Relaxed structures: Ge2Si7C

In Ge2Si7C, one C atom in 5 was replaced by B or N. All runs used one cell of 50 atoms, in which the atoms and the lattice relaxed.

Ge2Si7C (Imm2), relaxed in BEEF-vdW (VASP):
{"group": "Imm2", "cell": {"a": 3.738, "b": 3.779, "c": 26.711}, "sites": [["C", "2b", 0, 0.5, 0.0455], ["Ge", "2a", 0, 0, 0.0874], ["Ge", "2b", 0, 0.5, 0.2484], ["Si", "2a", 0, 0, 0.3027], ["Si", "2a", 0, 0, 0.51], ["Si", "2a", 0, 0, 0.6935], ["Si", "2a", 0, 0, 0.9066], ["Si", "2b", 0, 0.5, 0.4586], ["Si", "2b", 0, 0.5, 0.6425], ["Si", "2b", 0, 0.5, 0.8548]]}

Ge2Si7C (Imm2), relaxed in r2SCAN+D3(BJ)-ATM (our DFT code):
{"group": "Imm2", "cell": {"a": 3.704, "b": 3.742, "c": 26.451}, "sites": [["C", "2b", 0, 0.5, 0.046], ["Ge", "2a", 0, 0, 0.0874], ["Ge", "2b", 0, 0.5, 0.2481], ["Si", "2a", 0, 0, 0.302], ["Si", "2a", 0, 0, 0.5107], ["Si", "2a", 0, 0, 0.6936], ["Si", "2a", 0, 0, 0.9066], ["Si", "2b", 0, 0.5, 0.459], ["Si", "2b", 0, 0.5, 0.6422], ["Si", "2b", 0, 0.5, 0.8544]]}

B substituting for C in Ge2Si7C (Imm2), 1 in 5, relaxed in r2SCAN (our DFT code):
50
Lattice="-3.7581 -7.4236 0 7.5141 -3.7107 0 1.878 -5.5672 13.3295" pbc="T T T"
Si 1.877 -9.38 0.277
Si -1.879 -5.568 0.28
Si 5.634 -5.585 0.285
Si 1.878 -5.466 0.277
Si 1.88 -1.837 0.285
C -1.908 -7.418 1.242
B 1.878 -7.423 1.24
C 5.664 -7.428 1.242
C 5.634 -3.766 1.238
C 1.879 -3.656 1.238
Ge 3.751 -11.135 2.327
Ge -0.048 -7.422 2.318
Ge 3.803 -7.424 2.318
Ge 0.004 -3.711 2.327
Ge 3.757 -3.711 2.337
Si -0.018 -9.266 3.801
Si 3.776 -9.269 3.8
Si -0.02 -5.577 3.8
Si 3.774 -5.58 3.801
Si 7.514 -5.566 3.806
Si 1.879 -9.27 5.142
Si 1.877 -5.576 5.142
Si -1.881 -9.296 5.171
Si 5.635 -9.278 5.175
Si 5.636 -5.55 5.171
Ge 1.879 -11.117 6.622
Ge 5.636 -11.14 6.624
Ge 1.878 -7.423 6.619
Ge 5.633 -7.416 6.624
Ge 1.877 -3.729 6.622
Si 3.754 -11.136 8.048
Si -0.002 -7.424 8.048
Si 3.758 -7.422 8.048
Si 7.515 -7.421 8.048
Si -0.001 -11.135 8.053
Si 3.749 -9.282 9.441
Si 7.521 -9.275 9.441
Si 3.756 -12.99 9.452
Si -0.022 -9.274 9.452
Si 3.777 -5.572 9.452
Si 1.861 -9.273 10.82
Si 5.635 -9.278 10.809
Si 1.894 -5.573 10.82
Si 1.891 -12.991 10.855
Si 5.62 -12.989 10.855
Si 5.629 -14.869 12.224
Si 1.882 -11.111 12.224
Si 5.63 -11.11 12.224
Si 1.878 -7.423 12.226
Si 5.639 -7.447 12.224

B substituting for C in Ge2Si7C (Imm2), 1 in 5, relaxed in PBEsol (our DFT code):
50
Lattice="-3.7487 -7.3985 0 7.4969 -3.699 0 1.8741 -5.5487 13.3113" pbc="T T T"
Si 1.873 -9.349 0.292
Si 5.621 -5.568 0.3
Si -1.874 -5.549 0.293
Si 1.875 -5.448 0.292
Si 1.875 -1.83 0.3
C -1.904 -7.392 1.231
B 1.874 -7.398 1.226
C 5.652 -7.404 1.231
C 5.622 -3.755 1.233
C 1.875 -3.643 1.233
Ge 3.743 -11.097 2.305
Ge -0.048 -7.398 2.29
Ge 3.796 -7.399 2.29
Ge 0.005 -3.699 2.305
Ge 3.748 -3.699 2.315
Si -0.019 -9.232 3.786
Si 3.77 -9.236 3.784
Si -0.022 -5.561 3.784
Si 3.767 -5.564 3.786
Si 7.497 -5.549 3.792
Si 1.876 -9.237 5.124
Si 1.872 -5.559 5.124
Si -1.876 -9.267 5.156
Si 5.622 -9.248 5.161
Si 5.624 -5.53 5.156
Ge 1.875 -11.077 6.612
Ge 5.623 -11.105 6.613
Ge 1.874 -7.398 6.608
Ge 5.622 -7.391 6.613
Ge 1.873 -3.72 6.612
Si 0 -11.098 8.047
Si 3.746 -11.099 8.042
Si -0.002 -7.4 8.041
Si 3.75 -7.397 8.041
Si 7.499 -7.396 8.042
Si 3.748 -12.947 9.448
Si 3.74 -9.251 9.435
Si -0.025 -9.242 9.447
Si 7.505 -9.245 9.435
Si 3.773 -5.554 9.447
Si 1.855 -9.242 10.813
Si 5.622 -9.248 10.801
Si 1.893 -5.555 10.813
Si 1.889 -12.949 10.854
Si 5.607 -12.945 10.854
Si 5.617 -14.821 12.22
Si 1.879 -11.073 12.22
Si 5.619 -11.07 12.22
Si 1.874 -7.398 12.221
Si 5.626 -7.425 12.22

B substituting for C in Ge2Si7C (Imm2), 1 in 5, relaxed in BEEF-vdW (VASP):
50
Lattice="-3.7836 -7.4647 0 7.5665 -3.732 0 1.8914 -5.5984 13.4232" pbc="T T T"
Si 1.891 -9.424 0.262
Si -1.892 -5.599 0.261
Si 5.672 -5.614 0.268
Si 1.892 -5.505 0.262
Si 1.894 -1.851 0.268
C -1.916 -7.46 1.235
B 1.891 -7.464 1.231
C 5.699 -7.469 1.235
C 5.674 -3.784 1.229
C 1.892 -3.681 1.229
Ge 3.781 -11.195 2.338
Ge -0.037 -7.463 2.326
Ge 3.82 -7.466 2.326
Ge 0.002 -3.734 2.338
Ge 3.783 -3.732 2.349
Si -0.018 -9.316 3.837
Si 3.802 -9.319 3.836
Si -0.02 -5.61 3.836
Si 3.801 -5.613 3.837
Si 7.566 -5.598 3.84
Si -1.894 -9.346 5.204
Si 1.892 -9.323 5.176
Si 5.675 -9.331 5.209
Si 1.89 -5.606 5.176
Si 5.676 -5.583 5.204
Ge 1.893 -11.181 6.68
Ge 5.675 -11.203 6.681
Ge 1.891 -7.464 6.674
Ge 5.675 -7.458 6.681
Ge 1.89 -3.748 6.68
Si 0 -11.197 8.13
Si 3.781 -11.199 8.126
Si -0.002 -7.466 8.123
Si 3.785 -7.463 8.123
Si 7.568 -7.462 8.126
Si 3.783 -13.063 9.531
Si -0.02 -9.325 9.528
Si 3.776 -9.333 9.518
Si 7.573 -9.328 9.518
Si 3.802 -5.604 9.528
Si 1.904 -13.064 10.932
Si 5.662 -13.062 10.932
Si 1.876 -9.325 10.897
Si 5.675 -9.33 10.885
Si 1.907 -5.604 10.897
Si 5.668 -14.953 12.303
Si 1.897 -11.173 12.303
Si 5.669 -11.172 12.303
Si 1.891 -7.465 12.305
Si 5.68 -7.489 12.303

B substituting for C in Ge2Si7C (Imm2), 1 in 5, relaxed in r2SCAN+D3(BJ)-ATM (our DFT code):
50
Lattice="-3.7468 -7.3997 0 7.4914 -3.6987 0 1.8723 -5.5492 13.2902" pbc="T T T"
Si 1.871 -9.349 0.277
Si 5.617 -5.567 0.286
Si -1.874 -5.55 0.28
Si 1.873 -5.449 0.277
Si 1.874 -1.831 0.286
C -1.903 -7.394 1.237
B 1.872 -7.399 1.236
C 5.647 -7.404 1.237
C 5.617 -3.754 1.234
C 1.874 -3.644 1.234
Ge 3.74 -11.099 2.319
Ge -0.046 -7.398 2.309
Ge 3.791 -7.4 2.309
Ge 0.004 -3.699 2.319
Ge 3.745 -3.699 2.329
Si -0.018 -9.236 3.79
Si 3.764 -9.239 3.788
Si -0.02 -5.559 3.788
Si 3.762 -5.562 3.79
Si 7.491 -5.549 3.794
Si 1.873 -9.239 5.127
Si 1.871 -5.559 5.127
Si -1.875 -9.266 5.155
Si 5.618 -9.248 5.16
Si 5.619 -5.532 5.155
Ge 1.873 -11.081 6.603
Ge 5.619 -11.104 6.604
Ge 1.872 -7.399 6.599
Ge 5.616 -7.392 6.604
Ge 1.871 -3.717 6.603
Si -0.001 -11.099 8.029
Si 3.743 -11.1 8.024
Si -0.002 -7.4 8.024
Si 3.747 -7.398 8.024
Si 7.493 -7.397 8.024
Si 3.744 -12.948 9.425
Si 3.737 -9.252 9.414
Si -0.022 -9.244 9.424
Si 7.498 -9.245 9.414
Si 3.766 -5.554 9.424
Si 1.885 -12.949 10.824
Si 5.603 -12.947 10.824
Si 1.855 -9.243 10.788
Si 5.618 -9.248 10.777
Si 1.889 -5.555 10.788
Si 5.612 -14.821 12.189
Si 1.877 -11.075 12.189
Si 5.613 -11.074 12.189
Si 1.872 -7.399 12.191
Si 5.622 -7.423 12.189

B substituting for C in Ge2Si7C (Imm2), 1 in 5, relaxed in HSE06 (our DFT code):
50
Lattice="-3.7499 -7.3914 0 7.5062 -3.6989 0 1.8781 -5.5452 13.3562" pbc="T T T"
Si 1.878 -9.341 0.275
Si 5.63 -5.565 0.288
Si -1.874 -5.544 0.282
Si 1.879 -5.446 0.275
Si 1.878 -1.83 0.288
C -1.906 -7.387 1.244
B 1.879 -7.393 1.237
C 5.664 -7.399 1.244
C 5.628 -3.752 1.242
C 1.88 -3.643 1.242
Ge 3.749 -11.09 2.316
Ge -0.048 -7.392 2.306
Ge 3.805 -7.395 2.306
Ge 0.009 -3.697 2.316
Ge 3.754 -3.698 2.324
Si -0.015 -9.228 3.809
Si 3.779 -9.231 3.808
Si -0.021 -5.556 3.808
Si 3.773 -5.559 3.809
Si 7.507 -5.547 3.812
Si 1.882 -9.231 5.144
Si 1.876 -5.556 5.144
Si -1.875 -9.258 5.175
Si 5.632 -9.243 5.184
Si 5.632 -5.529 5.175
Ge 1.881 -11.07 6.64
Ge 5.634 -11.099 6.643
Ge 1.879 -7.393 6.637
Ge 5.629 -7.387 6.643
Ge 1.876 -3.717 6.64
Si 0.004 -11.089 8.073
Si 3.755 -11.092 8.068
Si 0.001 -7.395 8.068
Si 3.756 -7.392 8.068
Si 7.509 -7.393 8.068
Si 3.757 -12.939 9.479
Si -0.019 -9.236 9.478
Si 3.747 -9.246 9.467
Si 7.516 -9.24 9.467
Si 3.776 -5.551 9.478
Si 1.862 -9.236 10.843
Si 5.632 -9.243 10.829
Si 1.896 -5.551 10.843
Si 1.895 -12.939 10.88
Si 5.619 -12.938 10.88
Si 5.629 -14.812 12.253
Si 1.885 -11.065 12.253
Si 5.629 -11.065 12.252
Si 1.879 -7.393 12.255
Si 5.635 -7.421 12.252

N substituting for C in Ge2Si7C (Imm2), 1 in 5, relaxed in r2SCAN (our DFT code):
50
Lattice="-3.768 -7.4421 0 7.5383 -3.7221 0 1.8851 -5.5821 13.1864" pbc="T T T"
Si 1.883 -9.325 0.316
Si -1.884 -5.582 0.28
Si 1.887 -5.56 0.316
Si 5.663 -5.59 0.282
Si 1.876 -1.854 0.282
C -1.919 -7.437 1.212
N 1.885 -7.443 1.229
C 5.69 -7.449 1.212
C 1.896 -3.717 1.218
C 5.643 -3.726 1.218
Ge 3.749 -11.169 2.296
Ge -0.087 -7.44 2.278
Ge 3.858 -7.446 2.278
Ge 0.021 -3.716 2.296
Ge 3.769 -3.722 2.294
Si 0.003 -9.298 3.73
Si 3.764 -9.303 3.73
Si 0.007 -5.583 3.73
Si 3.768 -5.588 3.73
Si 7.539 -5.583 3.746
Si -1.88 -9.299 5.095
Si 1.884 -9.288 5.093
Si 5.655 -9.304 5.084
Si 1.887 -5.597 5.093
Si 5.651 -5.587 5.095
Ge 1.884 -11.159 6.531
Ge 5.658 -11.162 6.539
Ge 5.651 -7.445 6.539
Ge 1.887 -3.727 6.531
Ge 1.885 -7.443 6.554
Si 0.001 -11.164 7.959
Si 3.77 -11.159 7.957
Si -0.002 -7.443 7.972
Si 3.773 -7.443 7.972
Si 7.539 -7.449 7.957
Si 3.77 -13.025 9.34
Si 0 -9.309 9.357
Si 3.775 -9.304 9.359
Si 7.534 -9.303 9.359
Si 3.771 -5.576 9.357
Si 1.895 -13.026 10.728
Si 5.646 -13.024 10.728
Si 1.889 -9.313 10.732
Si 1.882 -5.572 10.732
Si 5.655 -9.304 10.75
Si 5.644 -14.874 12.125
Si 1.897 -11.175 12.125
Si 5.65 -11.175 12.129
Si 1.885 -7.443 12.101
Si 5.659 -7.432 12.129

N substituting for C in Ge2Si7C (Imm2), 1 in 5, relaxed in PBEsol (our DFT code):
50
Lattice="-3.7661 -7.4189 0 7.5336 -3.7102 0 1.8838 -5.5645 13.1438" pbc="T T T"
Si 1.881 -9.288 0.338
Si -1.883 -5.564 0.293
Si 1.887 -5.55 0.338
Si 5.661 -5.573 0.298
Si 1.873 -1.847 0.298
C -1.924 -7.412 1.2
N 1.884 -7.419 1.221
C 5.692 -7.427 1.2
C 1.896 -3.704 1.207
C 5.637 -3.716 1.207
Ge -0.083 -7.416 2.238
Ge 3.851 -7.422 2.238
Ge 3.745 -11.134 2.263
Ge 0.023 -3.704 2.263
Ge 3.767 -3.71 2.262
Si 0.004 -9.267 3.705
Si 3.76 -9.272 3.705
Si 0.008 -5.567 3.705
Si 3.764 -5.572 3.705
Si 7.534 -5.565 3.722
Si -1.878 -9.268 5.065
Si 1.882 -9.257 5.065
Si 5.651 -9.274 5.052
Si 1.886 -5.582 5.065
Si 5.646 -5.57 5.065
Ge 1.882 -11.124 6.507
Ge 5.654 -11.126 6.516
Ge 1.884 -7.419 6.537
Ge 5.647 -7.423 6.516
Ge 1.886 -3.715 6.507
Si 0.001 -11.129 7.935
Si 3.767 -11.122 7.933
Si 7.534 -7.427 7.933
Si -0.004 -7.419 7.952
Si 3.772 -7.419 7.952
Si 3.768 -12.984 9.317
Si 0 -9.282 9.338
Si 3.774 -9.276 9.341
Si 7.528 -9.273 9.341
Si 3.768 -5.557 9.338
Si 1.894 -12.985 10.702
Si 5.641 -12.983 10.702
Si 1.888 -9.286 10.709
Si 5.651 -9.274 10.732
Si 1.88 -5.552 10.709
Si 5.638 -14.825 12.104
Si 1.898 -11.143 12.104
Si 5.645 -11.143 12.109
Si 1.884 -7.419 12.076
Si 5.656 -7.406 12.109

N substituting for C in Ge2Si7C (Imm2), 1 in 5, relaxed in BEEF-vdW (VASP):
50
Lattice="-3.7921 -7.4981 0 7.5858 -3.7499 0 1.8969 -5.624 13.2824" pbc="T T T"
Si 1.896 -9.438 0.294
Si -1.896 -5.624 0.267
Si 1.898 -5.56 0.294
Si 5.696 -5.642 0.268
Si 1.89 -1.857 0.268
C -1.922 -7.49 1.206
N 1.897 -7.499 1.225
C 5.716 -7.508 1.206
C 5.681 -3.773 1.209
C 1.905 -3.726 1.209
Ge 3.779 -11.255 2.312
Ge -0.07 -7.496 2.297
Ge 3.864 -7.502 2.297
Ge 0.015 -3.742 2.312
Ge 3.793 -3.75 2.31
Si 0.006 -9.369 3.767
Si 3.786 -9.375 3.766
Si 0.008 -5.623 3.766
Si 3.788 -5.628 3.767
Si 7.586 -5.625 3.782
Si -1.891 -9.371 5.131
Si 1.896 -9.36 5.133
Si 5.69 -9.374 5.118
Si 1.898 -5.637 5.133
Si 5.685 -5.626 5.131
Ge 1.894 -11.244 6.591
Ge 5.692 -11.246 6.591
Ge 1.897 -7.499 6.611
Ge 5.687 -7.501 6.591
Ge 1.9 -3.753 6.591
Si 0.001 -11.248 8.041
Si 3.795 -11.244 8.033
Si -0.004 -7.499 8.048
Si 3.798 -7.498 8.048
Si 7.585 -7.503 8.033
Si 3.794 -13.123 9.417
Si -0.005 -9.377 9.436
Si 3.797 -9.375 9.431
Si 7.583 -9.372 9.431
Si 3.799 -5.621 9.436
Si 1.911 -13.122 10.812
Si 5.677 -13.123 10.812
Si 1.9 -9.379 10.808
Si 5.69 -9.374 10.822
Si 1.894 -5.618 10.808
Si 5.682 -14.993 12.203
Si 1.906 -11.252 12.203
Si 5.686 -11.254 12.205
Si 1.897 -7.499 12.182
Si 5.694 -7.493 12.205

N substituting for C in Ge2Si7C (Imm2), 1 in 5, relaxed in r2SCAN+D3(BJ)-ATM (our DFT code):
50
Lattice="-3.7572 -7.4181 0 7.5169 -3.7103 0 1.8799 -5.5642 13.1442" pbc="T T T"
Si 1.878 -9.289 0.319
Si -1.878 -5.564 0.279
Si 5.647 -5.571 0.282
Si 1.882 -5.549 0.319
Si 1.87 -1.848 0.282
C -1.915 -7.413 1.208
N 1.88 -7.419 1.225
C 5.675 -7.425 1.208
C 1.891 -3.707 1.214
C 5.626 -3.712 1.214
Ge 3.738 -11.133 2.288
Ge -0.087 -7.416 2.267
Ge 3.847 -7.422 2.267
Ge 0.022 -3.704 2.288
Ge 3.759 -3.71 2.286
Si 0.003 -9.267 3.717
Si 3.753 -9.272 3.717
Si 0.007 -5.566 3.717
Si 3.757 -5.571 3.717
Si 7.517 -5.565 3.733
Si -1.875 -9.268 5.078
Si 1.878 -9.258 5.076
Si 5.639 -9.274 5.067
Si 1.882 -5.58 5.076
Si 5.635 -5.569 5.078
Ge 1.879 -11.123 6.509
Ge 5.642 -11.126 6.518
Ge 1.88 -7.419 6.534
Ge 5.635 -7.422 6.518
Ge 1.882 -3.715 6.509
Si 0.001 -11.128 7.932
Si 3.76 -11.123 7.931
Si -0.002 -7.419 7.947
Si 3.762 -7.419 7.947
Si 7.518 -7.425 7.931
Si 3.76 -12.983 9.31
Si 0 -9.28 9.328
Si 3.764 -9.275 9.33
Si 7.513 -9.273 9.33
Si 3.76 -5.558 9.328
Si 1.889 -12.984 10.693
Si 5.631 -12.982 10.693
Si 1.884 -9.284 10.699
Si 5.639 -9.274 10.718
Si 1.876 -5.554 10.699
Si 5.627 -14.825 12.088
Si 1.892 -11.141 12.088
Si 5.633 -11.141 12.092
Si 1.88 -7.419 12.063
Si 5.644 -7.407 12.092

N substituting for C in Ge2Si7C (Imm2), 1 in 5, relaxed in HSE06 (our DFT code):
50
Lattice="-3.7633 -7.4296 0 7.5258 -3.7144 0 1.8813 -5.572 13.1863" pbc="T T T"
Si 1.878 -9.306 0.327
Si -1.882 -5.572 0.284
Si 1.884 -5.553 0.327
Si 5.653 -5.577 0.288
Si 1.872 -1.852 0.288
C -1.917 -7.426 1.211
N 1.881 -7.429 1.231
C 5.679 -7.433 1.211
C 1.889 -3.709 1.219
C 5.636 -3.72 1.219
Ge 3.744 -11.149 2.284
Ge -0.081 -7.428 2.261
Ge 3.843 -7.431 2.261
Ge 0.018 -3.709 2.284
Ge 3.763 -3.715 2.283
Si 0.004 -9.28 3.724
Si 3.757 -9.285 3.723
Si 0.005 -5.574 3.723
Si 3.759 -5.578 3.724
Si 7.526 -5.572 3.741
Si -1.877 -9.282 5.089
Si 1.881 -9.271 5.088
Si 5.644 -9.287 5.08
Si 1.882 -5.588 5.088
Si 5.64 -5.577 5.089
Ge 1.879 -11.139 6.529
Ge 5.647 -11.141 6.538
Ge 5.641 -7.432 6.538
Ge 1.884 -3.72 6.529
Ge 1.881 -7.429 6.555
Si 0 -11.144 7.962
Si 3.762 -11.139 7.96
Si -0.003 -7.43 7.976
Si 3.766 -7.428 7.976
Si 7.526 -7.434 7.96
Si 3.762 -13.001 9.344
Si -0.002 -9.293 9.362
Si 3.767 -9.288 9.362
Si 7.521 -9.285 9.362
Si 3.764 -5.566 9.362
Si 1.89 -13.003 10.732
Si 5.635 -13 10.732
Si 1.886 -9.298 10.736
Si 1.877 -5.561 10.736
Si 5.644 -9.287 10.752
Si 5.631 -14.846 12.13
Si 1.894 -11.156 12.13
Si 5.639 -11.153 12.134
Si 1.881 -7.429 12.104
Si 5.65 -7.42 12.134
